Computed properties of Ni7Au (Fm-3m)

This crystal was built from Ni (Fm-3m) by replacing 12.5% of the Ni by Cu in an ordered pattern, then replacing Cu by Au.

How was it computed?
PBEsol: plane-wave DFT, gave the structure
MACE-MPA-0: machine-learned potential, relaxed for itself

Computing times, on virtual CPUs of a shared Intel Xeon (Granite Rapids) server
Method | k-points | One run
PBEsol | 9×9×9 | 2.2 min on 1 CPU
MACE-MPA-0 | n/a | under 1 s on 1 CPU
One run is the wall time to compute the 8-atom cell from scratch, at fixed geometry with those k-points, plus any analysis of its bands, orbitals and charges, which differs between methods.

The density of states is a broadened average over interpolated bands, and can be 20% or more from the value at the Fermi level itself. Bulk Ni7Au was computed with parallel spins. At its relaxed geometry under PBEsol, the lower of two antiparallel starts ends about 35 meV per magnetic atom higher, and no other order was tried.

Where are the atoms?
The crystal is cubic (Fm-3m). Its primitive cell in extended XYZ format, in Å:
8
Lattice="0 3.5605 3.5605 3.5605 0 3.5605 3.5605 3.5605 0" pbc="T T T"
Au 0 0 0
Ni 1.78 1.78 0
Ni 1.78 0 1.78
Ni 3.56 1.78 1.78
Ni 0 1.78 1.78
Ni 1.78 3.56 1.78
Ni 1.78 1.78 3.56
Ni 3.56 3.56 3.56

What does the calculation predict?
Formation energy (eV/atom): PBEsol gives 0.083, MACE-MPA-0 gives 0.088
Spin moment per atom (μB): PBEsol gives 0.50
Volume per atom (Å³): PBEsol gives 11.28, MACE-MPA-0 gives 11.82
Bulk modulus (GPa): PBEsol gives 220, MACE-MPA-0 gives 191
Density of states at E_F (states/eV per atom): PBEsol gives 1.68
Shear modulus (GPa): PBEsol gives 92, MACE-MPA-0 gives 84

It has no band gap in PBEsol, and the states at the Fermi level are mainly Ni d. With 12×12×12 k-points in place of 9×9×9, PBEsol gives a spin moment per atom of 0.54 μB. r2SCAN in a DFT program has no result, as it didn't converge within the allowed steps.

What is known of its stability?
At 0 K, PBEsol finds no imaginary vibration at the zone centre. In PBEsol it is unstable against its elements.